Relaxed structures: RbGd2CuS4

The amount of Lu in RbGd2CuS4 was varied, by putting it in place of one Gd atom in cells of 32 and 16 atoms. In each cell the atoms and the lattice relaxed.

RbGd2CuS4 (Cmcm), spin-polarized, relaxed in PBEsol:
{"group": "Cmcm", "cell": {"a": 3.954, "b": 13.69, "c": 13.611}, "sites": [["Cu", "4c", 0, 0.1652, 0.25], ["Gd", "8f", 0, 0.3658, 0.5609], ["Rb", "4c", 0, 0.1062, 0.75], ["S", "4a", 0, 0, 0], ["S", "4c", 0, 0.4245, 0.75], ["S", "8f", 0, 0.2603, 0.1109]]}

RbGd2CuS4 (Cmcm), spin-polarized, relaxed in r2SCAN:
{"group": "Cmcm", "cell": {"a": 4.009, "b": 13.835, "c": 13.821}, "sites": [["Cu", "4c", 0, 0.1661, 0.25], ["Gd", "8f", 0, 0.3656, 0.5614], ["Rb", "4c", 0, 0.1062, 0.75], ["S", "4a", 0, 0, 0], ["S", "4c", 0, 0.423, 0.75], ["S", "8f", 0, 0.26, 0.1103]]}

Lu substituting for Gd in RbGd2CuS4 (Cmcm), 12.5% Lu, spin-polarized, relaxed in PBEsol:
32
Lattice="-1.9712 6.8221 0.0095 7.8848 0 -0.0002 -3.9421 -0.0189 -13.5876" pbc="T T T"
S -5.878 6.752 -13.567
S -2.007 6.76 -13.56
Gd 0 4.955 -12.752
Lu -3.942 4.951 -12.747
S -2.015 3.269 -12.085
S 2.015 3.264 -12.083
Rb -0.003 1.445 -10.204
Rb 3.946 1.436 -10.183
Cu -1.965 4.562 -10.187
Cu 1.965 4.562 -10.188
S -3.942 5.782 -10.242
S -0.001 5.789 -10.193
S -1.97 3.258 -8.302
S 1.97 3.259 -8.303
Gd 0 4.989 -7.619
Gd 3.943 4.992 -7.647
S -0.002 0.001 -6.806
S 3.945 0 -6.803
Gd -1.972 1.831 -5.96
Gd 1.972 1.832 -5.963
S 0 3.56 -5.277
S 3.943 3.563 -5.287
S 1.967 1.031 -3.391
S 5.918 1.026 -3.385
Cu -0.001 2.264 -3.381
Cu 3.944 2.252 -3.396
Rb -1.969 5.365 -3.377
Rb 1.97 5.366 -3.373
S 3.95 3.532 -1.492
S -0.007 3.563 -1.466
Gd 1.965 1.812 -0.813
Gd 5.92 1.808 -0.809

Lu substituting for Gd in RbGd2CuS4 (Cmcm), 12.5% Lu, spin-polarized, relaxed in r2SCAN:
32
Lattice="-1.9983 6.8935 0.0078 7.9933 0 -0.0002 -3.9962 -0.0153 -13.7921" pbc="T T T"
S -5.958 6.827 -13.772
S -2.035 6.836 -13.764
Lu -3.997 5.001 -12.936
Gd 0 5.012 -12.939
S -2.044 3.315 -12.277
S 2.044 3.309 -12.275
Rb -0.005 1.462 -10.362
S -3.996 5.822 -10.403
Rb 4.002 1.453 -10.342
Cu -1.991 4.6 -10.34
Cu 1.992 4.6 -10.341
S 0 5.832 -10.346
S -1.997 3.298 -8.42
S 1.997 3.299 -8.421
Gd 3.997 5.043 -7.771
Gd 0 5.041 -7.741
S -0.003 0.002 -6.908
S 4 0.001 -6.905
Gd -1.999 1.853 -6.044
Gd 1.999 1.855 -6.047
S 0 3.594 -5.364
S 3.997 3.597 -5.377
S 1.994 1.063 -3.442
S 6 1.058 -3.435
Cu -0.001 2.302 -3.431
Cu 3.998 2.288 -3.447
Rb -1.996 5.423 -3.428
Rb 1.997 5.424 -3.425
S -0.006 3.598 -1.477
S 4.003 3.565 -1.506
Gd 1.993 1.831 -0.83
Gd 6.002 1.833 -0.828

Lu substituting for Gd in RbGd2CuS4 (Cmcm), 25% Lu, spin-polarized, relaxed in PBEsol:
16
Lattice="-3.9291 0 0 -1.9645 6.8009 0.0189 0 -0.0376 -13.563" pbc="T T T"
S -1.965 6.668 -13.52
Lu -3.929 4.898 -12.716
S -1.965 3.248 -12.064
Rb -3.929 1.428 -10.176
Cu -1.965 4.541 -10.167
S -3.929 5.761 -10.228
S -1.965 3.238 -8.289
Gd -3.929 4.976 -7.63
S -3.929 0.002 -6.803
Gd -1.965 1.827 -5.945
S -3.929 3.562 -5.267
S -1.965 1.024 -3.372
Cu -3.929 2.258 -3.373
Rb -1.965 5.343 -3.346
S -3.929 3.532 -1.446
Gd -1.965 1.781 -0.792

Lu substituting for Gd in RbGd2CuS4 (Cmcm), 25% Lu, spin-polarized, relaxed in r2SCAN:
16
Lattice="-3.9824 0 0 -1.9912 6.8713 0.0153 0 -0.0304 -13.7626" pbc="T T T"
S -1.991 6.748 -13.718
Lu -3.982 4.955 -12.902
S -1.991 3.301 -12.254
S -3.982 5.802 -10.384
Rb -3.982 1.446 -10.336
Cu -1.991 4.581 -10.315
S -1.991 3.278 -8.406
Gd -3.982 5.028 -7.752
S -3.982 0.004 -6.903
Gd -1.991 1.85 -6.028
S -3.982 3.596 -5.354
S -1.991 1.057 -3.422
Cu -3.982 2.295 -3.422
Rb -1.991 5.4 -3.396
S -3.982 3.567 -1.458
Gd -1.991 1.803 -0.808
